Computed properties of ZrSi3Al2N2 (P3m1)

ZrSi3Al2N2 was built from ZrTi3Al2N2 (P3m1; itself made from Ti2AlN by substitution) by replacing Ti by Si.

Method
We optimised the atoms and lattice with plane-wave r2SCAN in VASP, keeping the symmetry. For comparison we relaxed it with PBEsol (VASP) and the machine-learned potential SevenNet-0.

Computing times, on virtual CPUs of a shared Intel Xeon server
Method | k-points | One run
r2SCAN (VASP) | 16×16×3 | not given
r2SCAN (GPAW) | 16×16×3 | 3.6 min on 8 CPUs
PBEsol (VASP) | 16×16×3 | not given
revTPSS (VASP) | 16×16×3 | not given
SevenNet-0 | n/a | under 1 s on 1 CPU
One run is the wall time to compute the 8-atom cell from scratch, at fixed geometry with those k-points, plus any analysis of its bands, orbitals and charges, which differs between methods.

An atom moved by 0.9 Å as the cell relaxed, so its bonds may not be those that it was built with. A machine-learned potential finds that this structure, once disturbed, distorts and gains at least 53 meV per atom. The density of states is a broadened average over interpolated bands, and can be 20% or more from the value at the Fermi level itself.

Structure
The crystal is trigonal (P3m1). Its primitive cell in extended XYZ format, in Å:
8
Lattice="2.8766 0 0 -1.4383 2.4912 0 0 0 15.6871" pbc="T T T"
N 0 1.661 0.382
N 0 1.661 8.818
Al 1.438 0.83 11.782
Al 0 0 3.446
Si 1.438 0.83 1.322
Si 0 0 9.412
Si 1.438 0.83 5.503
Zr 0 0 14.239

Properties
Method | Formation energy (eV/atom) | Volume per atom (Å³) | Density of states at E_F (states/eV per atom)
r2SCAN | −0.176 | 14.05 | 0.36
PBEsol | −0.262 | 13.75 | 0.36
SevenNet-0 | −0.309 | 14.12 | n/a

It has no band gap in r2SCAN.

Stability
At 0 K, SevenNet-0 finds a vibration that is very soft or unstable.